Relaxed structures: SnGe2C

In SnGe2C, a fraction x of the C atoms was replaced by Si. Every composition used one cell of 8 atoms with 2 of these sites, and the atoms and the lattice relaxed.

SnGe2C (Pmm2), relaxed in r2SCAN (our DFT code) (doubtful: the k-mesh, or the interpolation on it, may be too coarse):
{"group": "Pmm2", "cell": {"a": 3.301, "b": 4.053, "c": 5.725}, "sites": [["C", "1d", 0.5, 0.5, 0.5099], ["Ge", "1a", 0, 0, 0.9511], ["Ge", "1b", 0, 0.5, 0.7064], ["Sn", "1c", 0.5, 0, 0.3325]]}

SnGe2C (Pmm2), relaxed in PBEsol (our DFT code):
{"group": "Pmm2", "cell": {"a": 3.275, "b": 4.067, "c": 5.69}, "sites": [["C", "1d", 0.5, 0.5, 0.5078], ["Ge", "1a", 0, 0, 0.9501], ["Ge", "1b", 0, 0.5, 0.7063], ["Sn", "1c", 0.5, 0, 0.3358]]}

SnGe2C (Pmm2), relaxed in WC (GPAW):
{"group": "Pmm2", "cell": {"a": 3.292, "b": 4.058, "c": 5.704}, "sites": [["C", "1b", 0, 0.5, 0.5073], ["Ge", "1c", 0.5, 0, 0.9518], ["Ge", "1d", 0.5, 0.5, 0.7067], ["Sn", "1a", 0, 0, 0.3343]]}

SnGe2C (Pmm2), relaxed in optPBE-vdW (VASP):
{"group": "Pmm2", "cell": {"a": 3.35, "b": 4.109, "c": 5.851}, "sites": [["C", "1d", 0.5, 0.5, 0.5107], ["Ge", "1a", 0, 0, 0.9518], ["Ge", "1b", 0, 0.5, 0.7058], ["Sn", "1c", 0.5, 0, 0.3317]]}

SnGe2C (Pmm2), relaxed in HSE06 (our DFT code) (doubtful: the k-mesh, or the interpolation on it, may be too coarse):
{"group": "Pmm2", "cell": {"a": 3.378, "b": 3.995, "c": 5.629}, "sites": [["C", "1b", 0, 0.5, 0.5105], ["Ge", "1c", 0.5, 0, 0.9574], ["Ge", "1d", 0.5, 0.5, 0.7074], ["Sn", "1a", 0, 0, 0.3247]]}

SnGe2C (Pmm2), relaxed in LDA (CP2K):
{"group": "Pmm2", "cell": {"a": 3.366, "b": 3.897, "c": 5.537}, "sites": [["C", "1d", 0.5, 0.5, 0.5129], ["Ge", "1a", 0, 0, 0.9597], ["Ge", "1b", 0, 0.5, 0.7087], ["Sn", "1c", 0.5, 0, 0.3187]]}

Sn2Ge4SiC (Fmm2), relaxed in PBEsol (our DFT code):
{"group": "Fmm2", "cell": {"a": 7.851, "b": 7.95, "c": 11.155}, "sites": [["C", "4a", 0, 0, 0.2401], ["Ge", "8b", 0.25, 0.25, 0.0109], ["Ge", "8d", 0.2158, 0, 0.1368], ["Si", "4a", 0, 0, 0.7406], ["Sn", "8c", 0, 0.2204, 0.362]]}

Sn2Ge4SiC (Fmm2), relaxed in WC (GPAW):
{"group": "Fmm2", "cell": {"a": 7.863, "b": 7.957, "c": 11.165}, "sites": [["C", "4a", 0, 0, 0.2407], ["Ge", "8b", 0.25, 0.25, 0.0105], ["Ge", "8d", 0.216, 0, 0.1368], ["Si", "4a", 0, 0, 0.7408], ["Sn", "8c", 0, 0.2204, 0.3619]]}

Sn2Ge4SiC (Fmm2), relaxed in optPBE-vdW (VASP):
{"group": "Fmm2", "cell": {"a": 7.987, "b": 8.081, "c": 11.369}, "sites": [["C", "4a", 0, 0, 0.2401], ["Ge", "8b", 0.25, 0.25, 0.0104], ["Ge", "8d", 0.2168, 0, 0.1366], ["Si", "4a", 0, 0, 0.7415], ["Sn", "8c", 0, 0.221, 0.3621]]}

Sn2Ge4SiC (Fmm2), relaxed in HSE06 (our DFT code):
{"group": "Fmm2", "cell": {"a": 7.856, "b": 7.956, "c": 11.172}, "sites": [["C", "4a", 0, 0, 0.2401], ["Ge", "8b", 0.25, 0.25, 0.0104], ["Ge", "8d", 0.2162, 0, 0.1366], ["Si", "4a", 0, 0, 0.7416], ["Sn", "8c", 0, 0.2202, 0.3621]]}

Sn2Ge4SiC (Fmm2), relaxed in LDA (CP2K):
{"group": "Fmm2", "cell": {"a": 7.753, "b": 7.832, "c": 10.979}, "sites": [["C", "4a", 0, 0, 0.2402], ["Ge", "8b", 0.25, 0.25, 0.0101], ["Ge", "8d", 0.2159, 0, 0.1362], ["Si", "4a", 0, 0, 0.7414], ["Sn", "8c", 0, 0.2207, 0.3628]]}

SnGe2Si (Pmm2), relaxed in WC (GPAW):
{"group": "Pmm2", "cell": {"a": 4.109, "b": 4.134, "c": 5.86}, "sites": [["Ge", "1c", 0.5, 0, 0.9819], ["Ge", "1d", 0.5, 0.5, 0.7453], ["Si", "1b", 0, 0.5, 0.5172], ["Sn", "1a", 0, 0, 0.2556]]}
